Relaxed structures: Sr2RuFeO6

The amount of N in Sr2RuFeO6 was varied, by putting it in place of one O atom in cells of 20 and 10 atoms. In each cell the atoms and the lattice relaxed.

Sr2RuFeO6 (Fm-3m), spin-polarized, not the ground state, relaxed in PBE (VASP):
{"group": "Fm-3m", "cell": {"a": 7.888}, "sites": [["Fe", "4a", 0, 0, 0], ["O", "24e", 0, 0, 0.2501], ["Ru", "4b", 0, 0, 0.5], ["Sr", "8c", 0.25, 0.25, 0.25]]}

Sr2RuFeO6 (Fm-3m), spin-polarized, not the ground state, relaxed in revPBE (Quantum ESPRESSO) (doubtful):
{"group": "Fm-3m", "cell": {"a": 7.958}, "sites": [["Fe", "4a", 0, 0, 0], ["O", "24e", 0, 0, 0.2536], ["Ru", "4b", 0, 0, 0.5], ["Sr", "8c", 0.25, 0.25, 0.25]]}

N substituting for O in Sr2RuFeO6 (Fm-3m), 16.7% N, spin-polarized, not the ground state, relaxed in PBE (VASP):
10
Lattice="0 4.0177 3.7259 4.0177 0 3.7259 4.0177 4.0177 0" pbc="T T T"
O 4.018 4.018 1.832
Sr 2.009 2.009 1.882
O 4.018 2.016 3.689
O 2.016 4.018 3.689
O 6.019 4.018 3.689
O 4.018 6.019 3.689
Ru 4.018 4.018 3.859
N 4.018 4.018 5.628
Sr 6.026 6.026 5.608
Fe 4.018 4.018 7.42

N substituting for O in Sr2RuFeO6 (Fm-3m), 16.7% N, spin-polarized, not the ground state, relaxed in revPBE (Quantum ESPRESSO) (doubtful):
10
Lattice="0 4.0506 3.7824 4.0506 0 3.7824 4.0506 4.0506 0" pbc="T T T"
Fe 0 0 0
O 4.051 4.051 1.848
Sr 2.025 2.025 1.931
O 4.051 2.052 3.732
O 2.052 4.051 3.732
O 6.05 4.051 3.732
O 4.051 6.05 3.732
Ru 4.051 4.051 3.93
N 4.051 4.051 5.693
Sr 6.076 6.076 5.713
